Hexagonal WMoO2S2 from first principles

The starting structure is that of WS2 (P6_3/mmc), with half of the W replaced by Mo and half of the S replaced by O in one ordered arrangement.

Method
We optimised the atoms and lattice with plane-wave PBE+D3(BJ) in our DFT code, keeping the symmetry. For comparison we relaxed it with LDA (VASP).

Computing times, on virtual CPUs of a shared Intel Xeon (Granite Rapids) server
Method | k-points | One run
PBE+D3(BJ) (our DFT code) | 14×14×3 | 34 s on 1 CPU
LDA (VASP) | 14×14×3 | not given
rSCAN (VASP) | 14×14×3 | not given
One run is the wall time to compute the 6-atom cell from scratch, at fixed geometry with those k-points, plus any analysis of its bands, orbitals and charges, which differs between methods.

The density of states is a broadened average over interpolated bands, and can be 20% or more from the value at the Fermi level itself. The formation energy's elemental references include the S8 molecule. The k-mesh alone can make changes of about 3% in the density of states, so its trend here is hardly resolved.

Structure
The crystal is hexagonal (P-6m2). Its primitive cell in JSON:
{"lattice_angstrom": [[2.9707, 0.0, 0.0], [-1.4853, 2.5727, 0.0], [0.0, 0.0, 11.2457]], "species": ["O", "O", "S", "S", "Mo", "W"], "fractional": [[0.3333, 0.6667, 0.8943], [0.3333, 0.6667, 0.1057], [0.0, 0.0, 0.3537], [0.0, 0.0, 0.6463], [0.0, 0.0, 0.0], [0.3333, 0.6667, 0.5]]}

Stability
At 0 K, PBE+D3(BJ) finds no imaginary vibration at the zone centre.

Properties
Formation energy (eV/atom): PBE+D3(BJ) gives −1.286, LDA gives −1.529
Volume per atom (Å³): PBE+D3(BJ) gives 14.32, LDA gives 13.97
Bulk modulus (GPa): PBE+D3(BJ) gives 79
Density of states at E_F (states/eV per atom): PBE+D3(BJ) gives 0.11, LDA gives 0.12
Shear modulus (GPa): PBE+D3(BJ) gives 47

It has no band gap in PBE+D3(BJ), and the states at the Fermi level are mainly Mo d and W d. Local-orbital vdW-DF2 in the program SIESTA disagrees on the volume per atom, giving 15.81 Å³.